AlNbC2 (P-6)

AlNbC2 was modelled from TaNbC2 (P-6; itself made from TaN by substitution) by replacing Ta by Al.

Method
Structure relaxed by r2SCAN in the program VASP. Relaxed separately: PBE (Quantum ESPRESSO) and the machine-learned potential PET-OMat-S.

Computing times, on virtual CPUs of a shared server
Method | k-points | One run
r2SCAN (VASP) | 7×7×5 | not given
PBE (Quantum ESPRESSO) | 7×7×5 | 2 min on 2 CPUs
r2SCAN+rVV10 (VASP) | 7×7×5 | not given
PET-OMat-S | n/a | under 1 s on 1 CPU
One run is the wall time to compute the 12-atom cell from scratch, at fixed geometry with those k-points, plus any analysis of its bands, orbitals and charges, which differs between methods.

A machine-learned potential finds that this structure, once disturbed, distorts and gains at least 294 meV per atom. The density of states is a broadened average over interpolated bands, and can be 20% or more from the value at the Fermi level itself. The formation energy's elemental references include diamond-cubic C.

Properties
Method | Formation energy (eV/atom) | Volume per atom (Å³) | Density of states within 0.4 eV of E_F (states/eV per atom)
r2SCAN | 0.357 | 11.62 | 0.43
PBE | 0.414 | 11.69 | 0.47
PET-OMat-S | 0.459 | 11.79 | n/a

It has no band gap in r2SCAN, and the states at the Fermi level are mainly C p and Nb d.

Stability
At 0 K, PET-OMat-S finds it unstable against strain. In r2SCAN it is unstable against its elements.

Structure
The crystal is hexagonal (P-6). Its primitive cell in extended XYZ format, in Å:
12
Lattice="5.2325 0 0 -2.6162 4.5315 0 0 0 5.8829" pbc="T T T"
C -0.628 4.519 0
C 1.611 2.816 0
C -0.983 1.729 0
C 2.082 0.026 2.941
C 1.597 2.715 2.941
C 4.169 1.791 2.941
Nb 0 3.021 1.455
Nb 0 0 2.941
Nb 0 3.021 4.428
Al 0 0 0
Al 2.616 1.51 1.35
Al 2.616 1.51 4.533